Cr6SnSi (P-3)

This crystal was modelled from Cr3Si (Pm-3n) by replacing 50% of the Si by Sn in an ordered pattern, then rearranging the Sn and Si atoms into a pattern of space group P-3.

Our DFT code relaxed the cell in r2SCAN, with our DFT code's soft PAW datasets, plane waves to 500 eV, Gaussian smearing of 0.1 eV. That geometry also served for the hybrid HSE06 (our DFT code). A copy was also relaxed with PBEsol (our DFT code) and the machine-learned potential PET-OMat-S.

Computing times, on virtual CPUs of a shared AMD EPYC server
Method | k-points | One run
r2SCAN (our DFT code) | 6×6×4 | 1.8 min on 2 CPUs
r2SCAN (VASP) | 6×6×4 | not given
PBEsol (our DFT code) | 6×6×4 | 2.2 min on 1 CPU
TPSS (VASP) | 6×6×4 | not given
SCAN+rVV10 (VASP) | 6×6×4 | not given
HSE06 (our DFT code) | 6×6×4 | 1.8 min on 16 CPUs
HSEsol (our DFT code) | 6×6×4 | 93 s on 16 CPUs
PET-OMat-S | n/a | under 1 s on 1 CPU
One run is the wall time to compute the 24-atom cell from scratch, at fixed geometry with those k-points, plus any analysis of its bands, orbitals and charges, which differs between methods.

The properties listed below are for a state with no moment on Cr. HSE06 tends to make a metal's bands too wide and its moments too large, so a GGA is often nearer to measurement. The density of states is a broadened average over interpolated bands, and can be 20% or more from the value at the Fermi level itself. The k-mesh alone can make changes of about 3% in the density of states, so its trend here is hardly resolved.

Property | r2SCAN | HSE06 | PBEsol | PET-OMat-S
Formation energy (eV/atom) | 0.180 | n/a | −0.077 | −0.016
Volume per atom (Å³) | 12.36 | n/a | 12.21 | 12.61
Bulk modulus (GPa) | n/a | n/a | n/a | 199
Density of states within 0.4 eV of E_F (states/eV per atom) | 0.78 | 0.55 | 0.82 | n/a

It has no band gap in r2SCAN, and the states at the Fermi level are mainly Cr d. It has none in HSE06 or HSEsol either.

At 0 K, PET-OMat-S finds no imaginary vibration at the zone centre. In r2SCAN it is unstable against its elements.

data_Cr6SnSi
_symmetry_space_group_name_H-M 'P-3'
_symmetry_Int_Tables_number 147
_cell_length_a 6.528
_cell_length_b 6.528
_cell_length_c 8.039
_cell_angle_alpha 90
_cell_angle_beta 90
_cell_angle_gamma 120
loop_
_atom_site_label
_atom_site_fract_x
_atom_site_fract_y
_atom_site_fract_z
Sn1 0.6667 0.3333 0.3266
Si1 0 0 0
Si2 0.3333 0.6667 0.1569
Sn2 0 0 0.5
Cr1 0.0157 0.2569 0.2377
Cr2 0.429 0.0965 0.5952
Cr3 0.6656 0.0721 0.0742